Relaxed structures: Ba3SnO

Superlattices of Ba3SnO and Sr3SnO were built with (111) interfaces. Each has n planes of Ba and then n of Sr, and n was varied. Each stands free: its atoms and lattice relaxed, so the two kinds of layer share one in-plane lattice. The two pure crystals are given unstrained, in the same structure.

Ba3SnO (Pm-3m), relaxed in PBEsol+D3 (GPAW):
{"group": "Pm-3m", "cell": {"a": 5.383}, "sites": [["Ba", "3c", 0, 0.5, 0.5], ["O", "1b", 0.5, 0.5, 0.5], ["Sn", "1a", 0, 0, 0]]}

Ba3SnO (Pm-3m), relaxed in BEEF-vdW (VASP):
{"group": "Pm-3m", "cell": {"a": 5.508}, "sites": [["Ba", "3c", 0, 0.5, 0.5], ["O", "1b", 0.5, 0.5, 0.5], ["Sn", "1a", 0, 0, 0]]}

Ba3Sr3Sn2O2 (R-3m), 1 + 1 superlattice, relaxed in PBEsol (VASP):
{"group": "R-3m", "cell": {"a": 7.408, "c": 18.235}, "sites": [["Ba", "9d", 0, 0.5, 0.5], ["O", "6c", 0, 0, 0.2578], ["Sn", "3a", 0, 0, 0], ["Sn", "3b", 0, 0, 0.5], ["Sr", "9e", 0, 0.5, 0]]}

Ba3Sr3Sn2O2 (R-3m), 1 + 1 superlattice, relaxed in PBEsol+D3 (GPAW):
{"group": "R-3m", "cell": {"a": 7.378, "c": 18.165}, "sites": [["Ba", "9d", 0, 0.5, 0.5], ["O", "6c", 0, 0, 0.2592], ["Sn", "3a", 0, 0, 0], ["Sn", "3b", 0, 0, 0.5], ["Sr", "9e", 0, 0.5, 0]]}

Ba3Sr3Sn2O2 (R-3m), 1 + 1 superlattice, relaxed in BEEF-vdW (VASP):
{"group": "R-3m", "cell": {"a": 7.568, "c": 18.614}, "sites": [["Ba", "9d", 0, 0.5, 0.5], ["O", "6c", 0, 0, 0.258], ["Sn", "3a", 0, 0, 0], ["Sn", "3b", 0, 0, 0.5], ["Sr", "9e", 0, 0.5, 0]]}

Ba3Sr3Sn2O2 (R-3m), 1 + 1 superlattice, relaxed in LDA (SIESTA):
{"group": "R-3m", "cell": {"a": 7.318, "c": 18.029}, "sites": [["Ba", "9d", 0, 0.5, 0.5], ["O", "6c", 0, 0, 0.2588], ["Sn", "3a", 0, 0, 0], ["Sn", "3b", 0, 0, 0.5], ["Sr", "9e", 0, 0.5, 0]]}

Ba3Sr3Sn2O2 (R-3m), 2 + 2 superlattice, relaxed in r2SCAN (VASP):
{"group": "R-3m", "cell": {"a": 7.501, "c": 36.912}, "sites": [["Ba", "18h", 0.0003, 0.5001, 0.8767], ["O", "3a", 0, 0, 0], ["O", "3b", 0, 0, 0.5], ["O", "6c", 0, 0, 0.2554], ["Sn", "6c", 0, 0, 0.122], ["Sn", "6c", 0, 0, 0.3729], ["Sr", "18h", 0.0005, 0.5003, 0.3732]]}

Ba3Sr3Sn2O2 (R-3m), 2 + 2 superlattice, relaxed in PBEsol (VASP):
{"group": "R-3m", "cell": {"a": 7.41, "c": 36.455}, "sites": [["Ba", "18h", 0.0005, 0.5002, 0.3766], ["O", "3a", 0, 0, 0], ["O", "3b", 0, 0, 0.5], ["O", "6c", 0, 0, 0.2447], ["Sn", "6c", 0, 0, 0.1268], ["Sn", "6c", 0, 0, 0.3777], ["Sr", "18h", 0.0004, 0.5002, 0.8733]]}

Ba3Sr3Sn2O2 (R-3m), 2 + 2 superlattice, relaxed in BEEF-vdW (VASP):
{"group": "R-3m", "cell": {"a": 7.571, "c": 37.211}, "sites": [["Ba", "18h", 0.0001, 0.5001, 0.3766], ["O", "3a", 0, 0, 0], ["O", "3b", 0, 0, 0.5], ["O", "6c", 0, 0, 0.2447], ["Sn", "6c", 0, 0, 0.1268], ["Sn", "6c", 0, 0, 0.3776], ["Sr", "18h", 0.0006, 0.5003, 0.8733]]}

Ba3Sr3Sn2O2 (R-3m), 2 + 2 superlattice, relaxed in LDA (SIESTA):
{"group": "R-3m", "cell": {"a": 7.319, "c": 36.06}, "sites": [["Ba", "18h", 0.0009, 0.5005, 0.3768], ["O", "3a", 0, 0, 0], ["O", "3b", 0, 0, 0.5], ["O", "6c", 0, 0, 0.2437], ["Sn", "6c", 0, 0, 0.1269], ["Sn", "6c", 0, 0, 0.3779], ["Sr", "18h", 0.0003, 0.5001, 0.8731]]}

Sr3SnO (Pm-3m), relaxed in r2SCAN (VASP):
{"group": "Pm-3m", "cell": {"a": 5.153}, "sites": [["O", "1b", 0.5, 0.5, 0.5], ["Sn", "1a", 0, 0, 0], ["Sr", "3c", 0, 0.5, 0.5]]}

Sr3SnO (Pm-3m), relaxed in PBEsol+D3 (GPAW):
{"group": "Pm-3m", "cell": {"a": 5.062}, "sites": [["O", "1b", 0.5, 0.5, 0.5], ["Sn", "1a", 0, 0, 0], ["Sr", "3c", 0, 0.5, 0.5]]}

Sr3SnO (Pm-3m), relaxed in BEEF-vdW (VASP):
{"group": "Pm-3m", "cell": {"a": 5.199}, "sites": [["O", "1b", 0.5, 0.5, 0.5], ["Sn", "1a", 0, 0, 0], ["Sr", "3c", 0, 0.5, 0.5]]}
